Mn5InO7 (P63/mmc)

The starting structure is that of Zn4InGaO7 (P63/mmc), with Ga replaced by Mn, and Zn replaced by Mn.

Method
VASP relaxed the atoms and the lattice in PBE+U, with PBE PAW potentials (O, Mn_pv, In_d), a 520 eV cutoff, Gaussian smearing of 0.05 eV, U = 3.9 eV on Mn d and 8×8×1 k-points along the computed cell's own vectors. r2SCAN was run once at that geometry, with no U, from the same starting spins. The spins are collinear and spin–orbit coupling is left out, so no moment has an orbital part. An atom's moment is the part within a sphere round it, so the atoms' moments needn't add up to the cell's. In a test, such moments on V to Ni lay typically 0.2 to 0.4 μB from measured ordered moments. In a test, a search of spin orders like the one below ended with antiparallel spins for three in four known antiferromagnets, and with parallel ones for seven in eight ferromagnets.

Computing times, on virtual CPUs of a shared Intel Xeon server
Method | k-points | Work | Runs | Total CPU time
PBE+U (VASP) | 8×8×1 | 1 cell of 26 atoms, relaxed | 7 | 5.6 h
r2SCAN (VASP) | 8×8×1 | 1 cell of 26 atoms, fixed geometry | 1 | 76 min
A total includes any relaxation, mostly from another method's geometry, and further runs for band edges, spin states, other properties or references, whose cells and meshes can differ.

In a metal, r2SCAN tends to overstate moments. The PBE+U formation energy is against the pure elements, each relaxed by the same method but with no U on Mn. It includes the fitted corrections of Wang et al. (2021) that the Materials Project uses: −0.687 eV for each O and −1.668 eV for each Mn. In a test on known compounds, such values lay typically 0.05 eV per atom from measured enthalpies, and over 0.18 in one case of ten. It doesn't show whether the crystal is stable against other compounds.

Results
Net spin moment of the 26-atom cell: PBE+U gives 0.00 μB, r2SCAN gives 0.00 μB
Formation energy: PBE+U gives −1.973 eV/atom
Volume: PBE+U gives 13.45 Å³ per atom

In PBE+U the state given has antiparallel spins that cancel, and no gap or one of under 0.1 eV. Its spins started with sizes of 5 μB on Mn. The crystal was first relaxed from a start with parallel spins, and two other patterns of signs were then tried at that geometry. The lower lay 15 meV per atom of Mn below the first state, so it was relaxed in its turn and is the one given. The first had parallel spins, with a net moment of 48.00 μB for this cell. An order that wasn't tried may lie lower. The relaxation kept the symmetry of the atoms and their starting spins. Any distortions of under 0.02 Å were then averaged out.

Structure
The crystal is hexagonal (P63/mmc). Its 26-atom cell in extended XYZ format, in Å:
26
Lattice="3.4807 0 0 -1.7403 3.0144 0 0 0 33.3346" pbc="T T T"
O 0 2.01 32.287
O 1.74 1.005 1.047
O 1.74 1.005 15.62
O 0 2.01 17.714
O 0 0 29.593
O 0 0 3.742
O 0 0 12.926
O 0 0 20.409
O 0 2.01 26.934
O 1.74 1.005 6.4
O 1.74 1.005 10.267
O 0 2.01 23.067
O 0 0 25.001
O 0 0 8.334
Mn 0 2.01 30.213
Mn 1.74 1.005 3.122
Mn 1.74 1.005 13.546
Mn 0 2.01 19.789
Mn 0 0 27.515
Mn 0 0 5.819
Mn 0 0 10.848
Mn 0 0 22.486
Mn 0 2.01 25.001
Mn 1.74 1.005 8.334
In 0 0 0
In 0 0 16.667

Spin moments in μB, in the same order of atoms:
PBE+U: 0.01 −0.01 −0.01 0.01 0.04 −0.04 −0.04 0.04 −0.10 0.10 0.10 −0.10 −0.04 0.04 4.57 −4.57 −4.57 4.57 −4.57 4.57 4.57 −4.57 3.89 −3.89 0.00 0.00
r2SCAN: 0.03 −0.03 −0.03 0.03 0.07 −0.07 −0.07 0.07 −0.12 0.12 0.12 −0.12 0.00 0.00 4.46 −4.46 −4.46 4.46 −4.45 4.45 4.45 −4.45 3.72 −3.72 0.00 0.00